Relaxed structures: IrPtSi2

Shear strain was applied to IrPtSi2 between [010] and [100]. The strain is the decrease of the right angle between them, in hundredths of a radian. Indices refer to the conventional cell of the ordered crystal (Pmc21). Only the atoms relaxed in the strained cells.

IrPtSi2 (Pmc21), +1.8% shear strain between [010] and [100], relaxed in PBEsol (VASP):
{"group": "P2_1", "cell": {"a": 3.544, "b": 5.437, "c": 6.02, "beta": 91.03}, "sites": [["Ir", "2a", 0.0011, 0.5013, 0.9488], ["Pt", "2a", 0.4978, 0.5042, 0.5522], ["Si", "2a", 0.0048, 0.1764, 0.678], ["Si", "2a", 0.4954, 0.8181, 0.84]]}

IrPtSi2 (Pmc21), +3.6% shear strain between [010] and [100], relaxed in PBEsol (VASP):
{"group": "P2_1", "cell": {"a": 3.544, "b": 5.437, "c": 6.021, "beta": 92.06}, "sites": [["Ir", "2a", 0.0022, 0.5012, 0.949], ["Pt", "2a", 0.4958, 0.5042, 0.5522], ["Si", "2a", 0.0095, 0.1768, 0.6779], ["Si", "2a", 0.4908, 0.8178, 0.84]]}

IrPtSi2 (Pmc21), +5.4% shear strain between [010] and [100], relaxed in PBEsol (VASP):
{"group": "P2_1", "cell": {"a": 3.545, "b": 5.437, "c": 6.022, "beta": 93.09}, "sites": [["Ir", "2a", 0.0032, 0.5012, 0.9494], ["Pt", "2a", 0.4938, 0.5041, 0.5524], ["Si", "2a", 0.0141, 0.1773, 0.6778], ["Si", "2a", 0.4862, 0.8174, 0.84]]}
